Relaxed structures: Co2NiGa3

In Co2NiGa3, a fraction x of the Ni atoms was replaced by Pt. Every composition used one cell of 12 atoms with 2 of these sites, and the atoms and the lattice relaxed.

Co2NiGa3 (P4/mmm), relaxed in vdW-DF3-opt2 (Quantum ESPRESSO):
{"group": "P4/mmm", "cell": {"a": 2.781, "c": 9.125}, "sites": [["Co", "2g", 0, 0, 0.3361], ["Ga", "1d", 0.5, 0.5, 0.5], ["Ga", "2h", 0.5, 0.5, 0.1708], ["Ni", "1a", 0, 0, 0]]}

Co2NiGa3 (P4/mmm), relaxed in r2SCAN+rVV10 (our DFT code):
{"group": "P4/mmm", "cell": {"a": 2.769, "c": 9.037}, "sites": [["Co", "2g", 0, 0, 0.3362], ["Ga", "1d", 0.5, 0.5, 0.5], ["Ga", "2h", 0.5, 0.5, 0.1703], ["Ni", "1a", 0, 0, 0]]}

Co2NiGa3 (P4/mmm), relaxed in HSE06 (our DFT code):
{"group": "P4/mmm", "cell": {"a": 2.774, "c": 9.083}, "sites": [["Co", "2g", 0, 0, 0.3374], ["Ga", "1d", 0.5, 0.5, 0.5], ["Ga", "2h", 0.5, 0.5, 0.1715], ["Ni", "1a", 0, 0, 0]]}

Co4NiPtGa6 (I4/mmm), relaxed in PBEsol (our DFT code):
{"group": "I4/mmm", "cell": {"a": 3.872, "c": 19.374}, "sites": [["Co", "4e", 0, 0, 0.1717], ["Co", "4e", 0, 0, 0.3296], ["Ga", "4d", 0, 0.5, 0.25], ["Ga", "8g", 0, 0.5, 0.0922], ["Ni", "2b", 0, 0, 0.5], ["Pt", "2a", 0, 0, 0]]}

Co4NiPtGa6 (I4/mmm), relaxed in vdW-DF3-opt2 (Quantum ESPRESSO):
{"group": "I4/mmm", "cell": {"a": 3.882, "c": 19.547}, "sites": [["Co", "4e", 0, 0, 0.1718], ["Co", "4e", 0, 0, 0.3297], ["Ga", "4d", 0, 0.5, 0.25], ["Ga", "8g", 0, 0.5, 0.0924], ["Ni", "2b", 0, 0, 0.5], ["Pt", "2a", 0, 0, 0]]}

Co4NiPtGa6 (I4/mmm), relaxed in r2SCAN+rVV10 (our DFT code):
{"group": "I4/mmm", "cell": {"a": 3.871, "c": 19.314}, "sites": [["Co", "4e", 0, 0, 0.1719], ["Co", "4e", 0, 0, 0.3295], ["Ga", "4d", 0, 0.5, 0.25], ["Ga", "8g", 0, 0.5, 0.0924], ["Ni", "2b", 0, 0, 0.5], ["Pt", "2a", 0, 0, 0]]}

Co4NiPtGa6 (I4/mmm), relaxed in HSE06 (our DFT code):
{"group": "I4/mmm", "cell": {"a": 3.9, "c": 19.167}, "sites": [["Co", "4e", 0, 0, 0.1717], ["Co", "4e", 0, 0, 0.329], ["Ga", "4d", 0, 0.5, 0.25], ["Ga", "8g", 0, 0.5, 0.093], ["Ni", "2b", 0, 0, 0.5], ["Pt", "2a", 0, 0, 0]]}

Co2PtGa3 (P4/mmm), relaxed in r2SCAN+rVV10 (our DFT code):
{"group": "P4/mmm", "cell": {"a": 2.765, "c": 9.8}, "sites": [["Co", "2g", 0, 0, 0.3464], ["Ga", "1d", 0.5, 0.5, 0.5], ["Ga", "2h", 0.5, 0.5, 0.1927], ["Pt", "1a", 0, 0, 0]]}
